Relaxed structures: WBiI

In WBiI, every Bi atom was replaced by P or Sb. Each began in the structure of WBiI, and the atoms and the lattice relaxed within its symmetry.

WSbI (P-6m2), held on the lattice of WBiI, relaxed in rev-vdW-DF2 (VASP):
{"group": "P-6m2", "cell": {"a": 3.394, "c": 15.324}, "sites": [["I", "2i", "2/3", "1/3", 0.3662], ["Sb", "2g", 0, 0, 0.1317], ["W", "1b", 0, 0, 0.5], ["W", "1e", "2/3", "1/3", 0]]}
